Relaxed structures: GaAl4Sb5

In GaAl4Sb5, one Al atom in 12 (site 1 of 2) was replaced by Cd or Hg. All runs used one cell of 30 atoms, in which the atoms and the lattice relaxed.

GaAl4Sb5 (Cm), relaxed in PBEsol (VASP):
{"group": "Cm", "cell": {"a": 7.539, "b": 21.775, "c": 4.353, "beta": 125.23}, "sites": [["Al", "4b", 0.0001, 0.4004, 0.0001], ["Al", "4b", 0.4997, 0.3004, 0.9996], ["Ga", "2a", 0.0002, 0, 0.0001], ["Sb", "2a", 0.253, 0.5, 0.253], ["Sb", "4b", 0.2491, 0.2999, 0.2492], ["Sb", "4b", 0.2495, 0.0993, 0.2495]]}

Cd substituting for Al (site 1 of 2) in GaAl4Sb5 (Cm), 1 in 12, relaxed in PBEsol (VASP):
30
Lattice="-0.0001 4.3707 -6.1874 -0.0004 8.6904 6.1514 10.9272 2.1849 -3.0938" pbc="T T T"
Ga 0.002 4.384 -6.175
Al 4.361 4.382 -6.167
Al 8.738 8.728 -6.197
Sb 8.742 6.536 -4.666
Sb 8.78 10.918 -4.669
Sb 4.375 6.568 -4.626
Al 2.173 2.184 -3.087
Al 2.173 6.541 -3.095
Al 6.57 6.542 -3.099
Ga 10.903 6.547 -3.123
Al 6.599 10.888 -3.139
Ga 10.924 10.855 -3.121
Sb 6.564 4.349 -1.573
Sb 10.917 4.386 -1.558
Sb 6.534 8.734 -1.576
Sb 10.864 8.708 -1.598
Sb 6.543 13.063 -1.579
Sb 2.164 4.367 -1.54
Sb 2.171 8.661 -1.496
Al 8.72 8.702 -0.051
Al 8.745 13.043 -0.056
Al 4.381 4.355 -0.026
Al 4.369 8.674 -0.019
Sb 4.456 6.519 1.505
Sb 0.001 10.875 1.49
Sb 4.364 10.876 1.518
Sb 8.766 10.877 1.514
Al 6.566 10.857 3.041
Cd 2.192 6.511 3.067
Sb 2.169 8.763 4.673

Hg substituting for Al (site 1 of 2) in GaAl4Sb5 (Cm), 1 in 12, relaxed in PBEsol (VASP):
30
Lattice="0.0016 4.3696 -6.1885 -0.0015 8.6927 6.1555 10.9253 2.1849 -3.097" pbc="T T T"
Ga 0.004 4.382 -6.177
Al 4.363 4.378 -6.171
Al 8.738 8.728 -6.199
Sb 8.742 6.537 -4.667
Sb 8.776 10.916 -4.669
Sb 4.375 6.566 -4.629
Al 2.173 2.183 -3.09
Al 2.174 6.54 -3.1
Al 6.57 6.542 -3.101
Ga 10.905 6.545 -3.124
Al 6.597 10.89 -3.135
Sb 6.562 4.35 -1.572
Sb 10.915 4.385 -1.561
Sb 6.535 8.732 -1.577
Sb 10.86 8.709 -1.601
Sb 6.543 13.065 -1.577
Sb 2.164 4.367 -1.539
Sb 2.17 8.66 -1.497
Al 8.745 13.046 -0.053
Al 4.379 4.353 -0.026
Ga -0.001 8.676 -0.024
Al 4.371 8.682 -0.018
Al 8.719 8.703 -0.044
Sb 4.451 6.521 1.504
Sb 0.001 10.877 1.494
Sb 4.364 10.878 1.522
Sb 8.764 10.88 1.515
Al 6.565 10.861 3.045
Hg 2.188 6.511 3.065
Sb 2.167 8.761 4.674
